Crystal record: LaPb2NbO6 (Amm2)

The starting structure is that of PbZrO3 (Amm2), with Zr replaced by equal parts of La and Nb in one ordered arrangement.

How was it computed?
VASP relaxed the cell in PBEsol, with PBE PAW potentials (O, Nb_sv, La, Pb_d), a 520 eV cutoff, Gaussian smearing of 0.02 eV. That geometry also served for the hybrid HSE06@PBE (GPAW). A copy was also relaxed with the machine-learned potential MACE-MPA-0.

Computing times, on virtual CPUs of a shared server
Method | k-points | One run
PBEsol (VASP) | 3×5×5 | not given
r2SCAN (GPAW) | 3×5×5 | 17 min on 4 CPUs
HSE06@PBE (GPAW) | 2×3×3 | 2.5 min on 4 CPUs
MACE-MPA-0 | n/a | under 1 s on 1 CPU
One run is the wall time to compute the 10-atom cell from scratch, at fixed geometry with those k-points, plus any analysis of its bands, orbitals and charges, which differs between methods.

A machine-learned potential finds that this structure, once disturbed, distorts and gains at least 15 meV per atom. The HSE06@PBE k-mesh misses a band edge, which was reached by a step of 0.40 eV along the PBEsol bands. Spin-orbit coupling is left out of the properties listed below, though the crystal holds Pb.

What does the calculation predict?
Property | Method and value
Band gap (eV) | PBEsol gives 2.43, HSE06@PBE gives 3.88
Formation energy (eV/atom) | PBEsol gives −2.270, MACE-MPA-0 gives −2.342
Volume per atom (Å³) | PBEsol gives 17.56, MACE-MPA-0 gives 18.65
Harmonic-mean electron mass (m_e) | PBEsol gives 0.545

In PBEsol the gap is indirect; the valence edge is mainly O p.

What is known of its stability?
At 0 K, MACE-MPA-0 finds it unstable against strain.

Where are the atoms?
The crystal is orthorhombic, Amm2 (No. 38), with a = 7.984 Å, b = 6.468 Å, c = 6.798 Å. Its sites are O 4d (0, 0.228, 0.314), 4c (0.217, 0, 0.589), 4e (1/2, 0.294, 0.306); Nb 2a (0, 0, 0.472); La 2b (1/2, 0, 0.492); Pb 4c (0.267, 0, 0.916).